Relaxed structures: NpTe

Films of NpTe with (110) faces were cut to different thicknesses. Each has the bulk's composition, and bare surfaces. The in-plane lattice was held at the bulk's, and all atoms relaxed.

NpTe (Fm-3m), spin-polarized, relaxed in LDA:
{"group": "Fm-3m", "cell": {"a": 6.042}, "sites": [["Np", "4a", 0, 0, 0], ["Te", "4b", 0, 0, 0.5]]}

The (110) surface of NpTe (Fm-3m), 6.5 Å film, spin-polarized, relaxed in PBEsol:
6
Lattice="4.3146 0 0 0 6.1018 0 0 0 17.3129" pbc="T T F"
Te 2.157 0 6.358
Np 2.157 3.051 6.629
Np 0 0 8.656
Te 0 3.051 8.656
Np 2.157 3.051 10.684
Te 2.157 0 10.955

The (110) surface of NpTe (Fm-3m), 8.6 Å film, spin-polarized, relaxed in PBEsol:
8
Lattice="4.3146 0 0 0 6.1018 0 0 0 19.4694" pbc="T T F"
Te 2.157 0 6.219
Np 2.157 3.051 6.777
Np 0 0 8.463
Te 0 3.051 8.835
Te 2.157 0 10.635
Np 2.157 3.051 11.007
Np 0 0 12.693
Te 0 3.051 13.25

The (110) surface of NpTe (Fm-3m), 10.8 Å film, spin-polarized, relaxed in PBEsol:
10
Lattice="4.3146 0 0 0 6.1018 0 0 0 21.6258" pbc="T T F"
Te 2.157 0 6.311
Np 2.157 3.051 6.683
Np 0 0 8.584
Te 0 3.051 8.71
Te 2.157 0 10.813
Np 2.157 3.051 10.813
Te 0 3.051 12.916
Np 0 0 13.042
Np 2.157 3.051 14.942
Te 2.157 0 15.315

The (110) surface of NpTe (Fm-3m), 12.9 Å film, spin-polarized, relaxed in PBEsol:
12
Lattice="4.3146 0 0 0 6.1018 0 0 0 23.7823" pbc="T T F"
Te 2.157 0 6.251
Np 2.157 3.051 6.727
Np 0 0 8.512
Te 0 3.051 8.775
Te 2.157 0 10.707
Np 2.157 3.051 10.916
Np 0 0 12.866
Te 0 3.051 13.076
Te 2.157 0 15.007
Np 2.157 3.051 15.27
Np 0 0 17.055
Te 0 3.051 17.531

The (110) surface of NpTe (Fm-3m), 12.9 Å film, spin-polarized, relaxed in LDA:
12
Lattice="4.2727 0 0 0 6.0425 0 0 0 23.7823" pbc="T T F"
Te 2.136 0 6.338
Np 2.136 3.021 6.772
Np 0 0 8.561
Te 0 3.021 8.799
Te 2.136 0 10.735
Np 2.136 3.021 10.909
Np 0 0 12.873
Te 0 3.021 13.048
Te 2.136 0 14.983
Np 2.136 3.021 15.221
Np 0 0 17.01
Te 0 3.021 17.444
